Relaxed structures: LaScO3

One point defect at a time was put into LaScO3: O vacancy (5-fold site); Sc vacancy; La vacancy. The perfect cell has 40 atoms. Its lattice was held, and the atoms relaxed.

A neutral O vacancy (5-fold site) in LaScO3 (Pnma), 40-atom cell, relaxed in PBEsol:
39
Lattice="-5.764 -5.639 0 5.764 -5.639 0 0 5.639 8.0391" pbc="T T T"
Sc 2.888 -5.632 0.001
O 1.696 -7.288 0.441
O -1.211 -6.795 0.434
O -1.176 -1.157 0.431
O -0.196 -8.993 2.007
La 0.269 -5.711 2.009
O -3.097 -5.099 1.996
O 2.708 -5.072 2.016
O -0.165 -3.373 1.995
La -2.619 -2.754 2.014
La 3.171 -2.757 2.029
La 0.221 -0.037 2.045
O -1.177 -6.799 3.582
O -4.06 -1.67 3.585
O 1.721 -1.688 3.593
O -1.188 -1.169 3.608
Sc 0.006 -2.83 4.014
Sc -2.888 -0.002 4.03
Sc 2.887 -0.008 4.016
Sc -0.001 2.82 4.023
O -1.702 -3.979 4.408
O 1.166 1.135 4.43
O 1.175 -4.495 4.456
O 4.06 -3.978 4.456
La -3.129 -2.895 6.005
La 2.607 -2.874 6.021
O 0.189 -2.244 6.024
O -2.701 -0.561 6.036
O 3.078 -0.556 6.029
La -0.267 0.067 6.023
O 0.194 3.357 6.028
La -0.231 -5.599 6.068
O 1.195 -4.454 7.603
O -1.693 -3.977 7.61
O 1.181 1.167 7.618
O -1.712 1.676 7.609
Sc -0.007 -2.811 8.035
Sc -2.881 0.037 8.036
Sc -0.015 2.805 8.028

A neutral Sc vacancy in LaScO3 (Pnma), 40-atom cell, spin-polarized, relaxed in PBEsol:
{"group": "P-1", "cell": {"a": 8.064, "b": 8.064, "c": 9.82, "alpha": 113.68, "beta": 113.68, "gamma": 91.26}, "sites": [["La", "2i", 0.1636, 0.0869, 0.7659], ["La", "2i", 0.1715, 0.6167, 0.7556], ["La", "2i", 0.3547, 0.8949, 0.2423], ["La", "2i", 0.359, 0.3993, 0.2502], ["O", "2i", 0.0259, 0.7303, 0.5545], ["O", "2i", 0.0288, 0.2255, 0.9516], ["O", "2i", 0.0864, 0.5428, 0.2443], ["O", "2i", 0.1708, 0.967, 0.4367], ["O", "2i", 0.196, 0.1523, 0.2507], ["O", "2i", 0.2115, 0.9197, 0.9462], ["O", "2i", 0.2745, 0.5759, 0.0503], ["O", "2i", 0.3116, 0.3346, 0.7497], ["O", "2i", 0.3216, 0.5234, 0.5517], ["O", "2i", 0.3976, 0.9273, 0.7306], ["O", "2i", 0.4694, 0.7644, 0.4395], ["O", "2i", 0.4751, 0.2876, 0.0533], ["Sc", "1a", 0, 0, 0], ["Sc", "1c", 0, 0.5, 0], ["Sc", "1e", 0.5, 0.5, 0], ["Sc", "2i", 0.2387, 0.7423, 0.4856], ["Sc", "2i", 0.2484, 0.2446, 0.4995]]}

A neutral La vacancy in LaScO3 (Pnma), 40-atom cell, spin-polarized, relaxed in PBEsol:
39
Lattice="-5.764 -5.639 0 5.764 -5.639 0 0 5.639 8.0391" pbc="T T T"
Sc -0.007 -8.423 0.005
O 1.695 -7.286 0.391
O 1.666 -1.651 0.425
O -1.146 -1.124 0.439
O -1.263 -6.88 0.541
O -0.201 -9.017 2.018
La 0.306 -5.69 2.025
O -3.007 -5.151 2.029
O 2.757 -5.151 1.99
O -0.201 -3.378 2.002
La -2.633 -2.778 2.009
La 3.131 -2.778 2.01
La 0.306 -0.051 1.995
O -1.263 -1.24 3.479
O -1.146 -6.763 3.58
O -4.098 -1.651 3.594
O 1.695 -1.647 3.628
Sc -2.834 -5.65 4.048
Sc -0.007 -2.784 4.015
Sc 5.703 -2.838 4.047
Sc -2.785 0 4.065
O 1.115 -4.596 4.198
O 3.889 -3.814 4.26
O 1.352 1.325 4.281
O -1.709 -3.947 4.447
La -0.121 -5.503 6.029
La -3.195 -2.873 6.029
O 0.324 -2.755 6.029
La 2.675 -2.826 6.029
O 3.215 -0.557 6.029
O -3.055 -0.49 6.029
O 0.142 3.362 6.029
O -1.709 -3.947 7.612
O 1.352 1.325 7.778
O -1.875 1.826 7.799
O 1.115 -4.596 7.861
Sc -2.785 0 7.994
Sc 2.93 -0.011 8.01
Sc -0.061 2.801 8.011
